Mn6SnGeC2 (P4/mmm)

The starting structure is that of Mn3SnC (Pm-3m), with 1/2 of the Sn replaced by Ge in one ordered arrangement.

How was it computed?
VASP relaxed the cell in PBEsol, with PBE PAW potentials (C, Mn_pv, Ge_d, Sn_d), a 520 eV cutoff, Gaussian smearing of 0.1 eV. That geometry also served for SCAN (VASP). A copy was also relaxed with the machine-learned potential PET-OMat-S.

Computing times, on virtual CPUs of a shared server
Method | k-points | One run
PBEsol (VASP) | 9×9×5 | 2.5 min on 16 CPUs
SCAN (VASP) | 9×9×5 | 33 min on 12 CPUs
PET-OMat-S | n/a | under 1 s on 1 CPU
One run is the wall time to compute the 10-atom cell from scratch, at fixed geometry with those k-points, plus any analysis of its bands, orbitals and charges, which differs between methods.

The formation energy's elemental references include diamond-cubic C and antiferromagnetic fcc Mn. The spins were started parallel, and another order may lie lower.

Where are the atoms?
{"space_group": "P4/mmm (No. 123)", "abc_angstrom": [3.793, 3.793, 7.588], "angles": [90, 90, 90], "sites": [["C", "2h", 0.5, 0.5, 0.2497], ["Mn", "4i", 0, 0.5, 0.2384], ["Mn", "1c", 0.5, 0.5, 0], ["Mn", "1d", 0.5, 0.5, 0.5], ["Ge", "1a", 0, 0, 0], ["Sn", "1b", 0, 0, 0.5]]}

What is known of its stability?
At 0 K, PET-OMat-S finds no imaginary vibration in a supercell of 40 atoms.

What does the calculation predict?
Method | Formation energy (eV/atom) | Spin moment per atom (μB) | Volume per atom (Å³) | Bulk modulus (GPa)
PBEsol | −0.137 | 0.59 | 10.92 | n/a
PET-OMat-S | −0.106 | n/a | 11.43 | 109
SCAN | n/a | 1.22 | n/a | n/a

It has no band gap in PBEsol, and the states at the Fermi level are mainly Mn d.

What has been measured?
The measured saturation moment per atom is 0.144 μB at 2 K (Gangwar et al., 2026; on samples of about this composition whose sites are disordered; it includes the orbital moment), while PBEsol gives 0.59 μB.